Crystal record: KCu3O2 (P2)

KCu3O2 was built from InCu3O2 (P2; itself made from Cu2O by substitution) by replacing In by Tl, then replacing Tl by K.

The geometry is from r2SCAN (our DFT code, 500 eV cutoff) under symmetry constraints. Single-point runs followed with the hybrid HSE06 (VASP). Values from PBEsol (our DFT code) and the machine-learned potential MACE-MPA-0 follow a separate relaxation.

Computing times, on virtual CPUs of a shared AMD EPYC server
Method | k-points | One run
r2SCAN (our DFT code) | 6×6×3 | 1.9 min on 1 CPU
PBEsol (our DFT code) | 6×6×3 | 86 s on 1 CPU
r2SCAN+rVV10 (our DFT code) | 6×6×3 | 62 s on 1 CPU
HSE06 (VASP) | 3×3×1 | not given
MACE-MPA-0 | n/a | under 1 s on 1 CPU
One run is the wall time to compute the 12-atom cell from scratch, at fixed geometry with those k-points, plus any analysis of its bands, orbitals and charges, which differs between methods.

The crystal is monoclinic, P2 (No. 3), with a = 4.140 Å, b = 4.643 Å, c = 9.806 Å, β = 95.3°. Its sites are O 1c (1/2, 0.492, 0), 2e (0.034, 0.989, 0.207), 1b (0, 0.525, 1/2); Cu 2e (0.780, 0.215, 0.084), 2e (0.255, 0.751, 0.096), 2e (0.000, 0.762, 0.355); K 2e (0.494, 0.274, 0.345).

At 0 K, r2SCAN finds no imaginary vibration at the zone centre.

Property | r2SCAN | HSE06 | PBEsol | MACE-MPA-0
Band gap (eV) | 1.25 | 2.39 | 1.02 | n/a
Formation energy (eV/atom) | −0.712 | n/a | −0.604 | −0.715
Volume per atom (Å³) | 15.64 | n/a | 15.41 | 16.49
Bulk modulus (GPa) | n/a | n/a | 50 | 49
Harmonic-mean electron mass (m_e) | 1.152 | n/a | 1.261 | n/a
Shear modulus (GPa) | n/a | n/a | 11 | 12
Debye temperature from elasticity (K) | n/a | n/a | 206 | 221
Highest TO phonon at Γ (cm⁻¹) | 687 | n/a | 684 | 626

In r2SCAN the gap is nearly direct; the valence edge is mainly Cu d. The hybrid HISS in our DFT code has no result, as its relaxation didn't settle in 14 steps. The hybrid HSE06 in our DFT code has no result, as its relaxation didn't settle in 14 steps.